Relaxed structures: HfMoGe4

In HfMoGe4, every Mo atom was replaced by V or Ta. Each began in the structure of HfMoGe4, and the atoms and the lattice relaxed within its symmetry.

HfMoGe4 (C2/m), relaxed in SG4 (VASP):
{"group": "C2/m", "cell": {"a": 9.11, "b": 3.325, "c": 6.838, "beta": 111.6}, "sites": [["Ge", "4i", 0.1621, 0.5, 0.8156], ["Ge", "4i", 0.1638, 0.5, 0.3412], ["Hf", "2a", 0, 0, 0], ["Mo", "2c", 0, 0, 0.5]]}

HfMoGe4 (C2/m), relaxed in LDA (GPAW):
{"group": "C2/m", "cell": {"a": 9.047, "b": 3.304, "c": 6.799, "beta": 111.59}, "sites": [["Ge", "4i", 0.1615, 0.5, 0.8151], ["Ge", "4i", 0.1633, 0.5, 0.3409], ["Hf", "2a", 0, 0, 0], ["Mo", "2c", 0, 0, 0.5]]}

HfMoGe4 (C2/m), relaxed in HISS (our DFT code):
{"group": "C2/m", "cell": {"a": 9.092, "b": 3.319, "c": 6.878, "beta": 111.63}, "sites": [["Ge", "4i", 0.1604, 0.5, 0.8103], ["Ge", "4i", 0.164, 0.5, 0.343], ["Hf", "2a", 0, 0, 0], ["Mo", "2c", 0, 0, 0.5]]}

HfVGe4 (C2/m), relaxed in PBEsol (our DFT code):
{"group": "C2/m", "cell": {"a": 9.082, "b": 3.329, "c": 6.799, "beta": 111.32}, "sites": [["Ge", "4i", 0.1576, 0.5, 0.8063], ["Ge", "4i", 0.1634, 0.5, 0.3455], ["Hf", "2a", 0, 0, 0], ["V", "2c", 0, 0, 0.5]]}

HfVGe4 (C2/m), relaxed in r2SCAN+SOC (our DFT code):
{"group": "C2/m", "cell": {"a": 9.092, "b": 3.354, "c": 6.869, "beta": 111.38}, "sites": [["Ge", "4i", 0.1549, 0.5, 0.8023], ["Ge", "4i", 0.1648, 0.5, 0.3459], ["Hf", "2a", 0, 0, 0], ["V", "2c", 0, 0, 0.5]]}

HfVGe4 (C2/m), relaxed in LDA (SIESTA):
{"group": "C2/m", "cell": {"a": 9.038, "b": 3.311, "c": 6.755, "beta": 111.27}, "sites": [["Ge", "4i", 0.1575, 0.5, 0.8068], ["Ge", "4i", 0.1631, 0.5, 0.3451], ["Hf", "2a", 0, 0, 0], ["V", "2c", 0, 0, 0.5]]}

HfTaGe4 (C2/m), relaxed in PBEsol (our DFT code):
{"group": "C2/m", "cell": {"a": 9.24, "b": 3.398, "c": 6.856, "beta": 111.42}, "sites": [["Ge", "4i", 0.1608, 0.5, 0.8207], ["Ge", "4i", 0.1666, 0.5, 0.339], ["Hf", "2a", 0, 0, 0], ["Ta", "2c", 0, 0, 0.5]]}

HfTaGe4 (C2/m), relaxed in SG4 (VASP):
{"group": "C2/m", "cell": {"a": 9.239, "b": 3.392, "c": 6.843, "beta": 111.42}, "sites": [["Ge", "4i", 0.1619, 0.5, 0.8218], ["Ge", "4i", 0.167, 0.5, 0.339], ["Hf", "2a", 0, 0, 0], ["Ta", "2c", 0, 0, 0.5]]}

HfTaGe4 (C2/m), relaxed in LDA (GPAW):
{"group": "C2/m", "cell": {"a": 9.168, "b": 3.374, "c": 6.805, "beta": 111.42}, "sites": [["Ge", "4i", 0.1607, 0.5, 0.8207], ["Ge", "4i", 0.1664, 0.5, 0.3389], ["Hf", "2a", 0, 0, 0], ["Ta", "2c", 0, 0, 0.5]]}

HfTaGe4 (C2/m), relaxed in r2SCAN+SOC (our DFT code):
{"group": "C2/m", "cell": {"a": 9.254, "b": 3.426, "c": 6.911, "beta": 111.46}, "sites": [["Ge", "4i", 0.159, 0.5, 0.8181], ["Ge", "4i", 0.167, 0.5, 0.3394], ["Hf", "2a", 0, 0, 0], ["Ta", "2c", 0, 0, 0.5]]}

HfTaGe4 (C2/m), relaxed in HISS (our DFT code):
{"group": "C2/m", "cell": {"a": 9.206, "b": 3.415, "c": 6.886, "beta": 111.46}, "sites": [["Ge", "4i", 0.1591, 0.5, 0.8156], ["Ge", "4i", 0.1679, 0.5, 0.341], ["Hf", "2a", 0, 0, 0], ["Ta", "2c", 0, 0, 0.5]]}

HfTaGe4 (C2/m), relaxed in HSE06 (our DFT code):
{"group": "C2/m", "cell": {"a": 9.253, "b": 3.425, "c": 6.913, "beta": 111.47}, "sites": [["Ge", "4i", 0.1596, 0.5, 0.8166], ["Ge", "4i", 0.1672, 0.5, 0.3405], ["Hf", "2a", 0, 0, 0], ["Ta", "2c", 0, 0, 0.5]]}
